Relaxed structures: WReSe4

Sheets with different numbers of (010) layers were taken from layered WReSe4, stacked as in the bulk. Indices refer to the conventional cell of the ordered crystal (Pmmn). Each sheet stands free in vacuum, and its atoms and in-plane lattice relaxed.

WReSe4 (Pmmn), relaxed in rVV10:
{"group": "Pmmn", "origin": 2, "cell": {"a": 3.304, "b": 13.256, "c": 5.826}, "sites": [["Re", "2a", 0.25, 0.25, 0.6048], ["Se", "4e", 0.25, 0.1144, 0.9099], ["Se", "4e", 0.25, 0.6288, 0.5928], ["W", "2b", 0.25, 0.75, 0.9508]]}

A sheet of WReSe4 (Pmmn), 1 layer, relaxed in r2SCAN+D3(BJ):
6
Lattice="3.232 0 0 0 5.761 0 0 0 16.5963" pbc="T T F"
Se 0 0.515 6.518
Se 1.616 3.42 6.738
Re 0 2.25 8.298
W 1.616 5.496 8.298
Se 1.616 3.42 9.858
Se 0 0.515 10.078

A sheet of WReSe4 (Pmmn), 1 layer, relaxed in rVV10:
6
Lattice="3.2721 0 0 0 5.8392 0 0 0 16.5963" pbc="T T F"
Se 0 0.52 6.467
Se 1.636 3.469 6.71
Re 0 2.265 8.298
W 1.636 5.583 8.298
Se 1.636 3.469 9.886
Se 0 0.52 10.129

A sheet of WReSe4 (Pmmn), 2 layers, relaxed in r2SCAN+D3(BJ):
12
Lattice="3.2573 0 0 0 5.7444 0 0 0 23.2245" pbc="T T F"
Se 0 0.506 6.58
Se 1.629 3.395 6.773
Re 0 2.26 8.335
W 1.629 5.45 8.339
Se 1.629 3.391 9.91
Se 0 0.509 10.092
Se 1.629 5.235 13.132
Se 0 2.353 13.315
W 0 0.295 14.886
Re 1.629 3.484 14.89
Se 0 2.35 16.451
Se 1.629 5.238 16.644

A sheet of WReSe4 (Pmmn), 2 layers, relaxed in rVV10:
12
Lattice="3.2935 0 0 0 5.8345 0 0 0 23.2245" pbc="T T F"
Se 0 0.51 6.479
Se 1.647 3.453 6.697
Re 0 2.277 8.286
W 1.647 5.55 8.29
Se 1.647 3.449 9.891
Se 0 0.515 10.097
Se 1.647 5.32 13.127
Se 0 2.385 13.333
W 0 0.285 14.934
Re 1.647 3.557 14.938
Se 0 2.382 16.527
Se 1.647 5.324 16.746

A sheet of WReSe4 (Pmmn), 3 layers, relaxed in r2SCAN+D3(BJ):
18
Lattice="3.2524 0 0 0 5.7448 0 0 0 29.8526" pbc="T T F"
Se 0 0.508 6.603
Se 1.626 3.401 6.806
Re 0 2.256 8.366
W 1.626 5.462 8.369
Se 1.626 3.399 9.937
Se 0 0.511 10.13
Se 1.626 5.235 13.18
Se 0 2.356 13.35
W 0 0.31 14.926
Re 1.626 3.474 14.926
Se 0 2.356 16.503
Se 1.626 5.235 16.672
Se 0 0.511 19.722
Se 1.626 3.399 19.915
Re 0 2.256 21.487
W 1.626 5.462 21.484
Se 1.626 3.401 23.047
Se 0 0.508 23.249

A sheet of WReSe4 (Pmmn), 3 layers, relaxed in rVV10:
18
Lattice="3.2961 0 0 0 5.8317 0 0 0 29.8526" pbc="T T F"
Se 0 0.518 6.481
Se 1.648 3.46 6.705
Re 0 2.28 8.293
W 1.648 5.561 8.296
Se 1.648 3.458 9.894
Se 0 0.522 10.108
Se 1.648 5.306 13.135
Se 0 2.381 13.315
W 0 0.301 14.926
Re 1.648 3.523 14.926
Se 0 2.381 16.538
Se 1.648 5.306 16.717
Se 0 0.522 19.745
Se 1.648 3.458 19.959
Re 0 2.28 21.56
W 1.648 5.561 21.557
Se 1.648 3.46 23.147
Se 0 0.518 23.372
